Relaxed structures: Zr2PdAu3

In Zr2PdAu3, every Pd atom was replaced by Co, Ni or Cu. Each began in the structure of Zr2PdAu3, and the atoms and the lattice relaxed within its symmetry.

Zr2PdAu3 (P4mm), relaxed in PBEsol (VASP):
{"group": "P4mm", "cell": {"a": 3.518, "c": 8.652}, "sites": [["Au", "1a", 0, 0, 0.66], ["Au", "1b", 0.5, 0.5, 0.1655], ["Au", "1b", 0.5, 0.5, 0.8289], ["Pd", "1a", 0, 0, 0.3303], ["Zr", "1a", 0, 0, 0.9997], ["Zr", "1b", 0.5, 0.5, 0.4904]]}

Zr2CoAu3 (P4mm), spin-polarized, relaxed in PBEsol (VASP):
{"group": "P4mm", "cell": {"a": 3.469, "c": 8.581}, "sites": [["Au", "1a", 0, 0, 0.6556], ["Au", "1b", 0.5, 0.5, 0.1703], ["Au", "1b", 0.5, 0.5, 0.8314], ["Co", "1a", 0, 0, 0.328], ["Zr", "1a", 0, 0, 0.0058], ["Zr", "1b", 0.5, 0.5, 0.4837]]}

Zr2NiAu3 (P4mm), relaxed in PBEsol (VASP):
{"group": "P4mm", "cell": {"a": 3.469, "c": 8.591}, "sites": [["Au", "1a", 0, 0, 0.6547], ["Au", "1b", 0.5, 0.5, 0.1724], ["Au", "1b", 0.5, 0.5, 0.8296], ["Ni", "1a", 0, 0, 0.3298], ["Zr", "1a", 0, 0, 0.0037], ["Zr", "1b", 0.5, 0.5, 0.4846]]}

Zr2CuAu3 (P4mm), relaxed in r2SCAN (VASP):
{"group": "P4mm", "cell": {"a": 3.516, "c": 8.721}, "sites": [["Au", "1a", 0, 0, 0.6561], ["Au", "1b", 0.5, 0.5, 0.176], ["Au", "1b", 0.5, 0.5, 0.8291], ["Cu", "1a", 0, 0, 0.3234], ["Zr", "1a", 0, 0, 0.999], ["Zr", "1b", 0.5, 0.5, 0.4911]]}

Zr2CuAu3 (P4mm), relaxed in PBEsol (VASP):
{"group": "P4mm", "cell": {"a": 3.483, "c": 8.659}, "sites": [["Au", "1a", 0, 0, 0.657], ["Au", "1b", 0.5, 0.5, 0.1758], ["Au", "1b", 0.5, 0.5, 0.8282], ["Cu", "1a", 0, 0, 0.3236], ["Zr", "1a", 0, 0, 0.9991], ["Zr", "1b", 0.5, 0.5, 0.4911]]}

Zr2CoAu3 (P4mm), held on the lattice of Zr2PdAu3, spin-polarized, relaxed in r2SCAN (VASP):
{"group": "P4mm", "cell": {"a": 3.552, "c": 8.715}, "sites": [["Au", "1a", 0, 0, 0.6544], ["Au", "1b", 0.5, 0.5, 0.1707], ["Au", "1b", 0.5, 0.5, 0.8336], ["Co", "1a", 0, 0, 0.3229], ["Zr", "1a", 0, 0, 0.0071], ["Zr", "1b", 0.5, 0.5, 0.4861]]}

Zr2CoAu3 (P4mm), held on the lattice of Zr2PdAu3, spin-polarized, relaxed in PBEsol (VASP):
{"group": "P4mm", "cell": {"a": 3.518, "c": 8.652}, "sites": [["Au", "1a", 0, 0, 0.655], ["Au", "1b", 0.5, 0.5, 0.1698], ["Au", "1b", 0.5, 0.5, 0.8321], ["Co", "1a", 0, 0, 0.3276], ["Zr", "1a", 0, 0, 0.0062], ["Zr", "1b", 0.5, 0.5, 0.484]]}
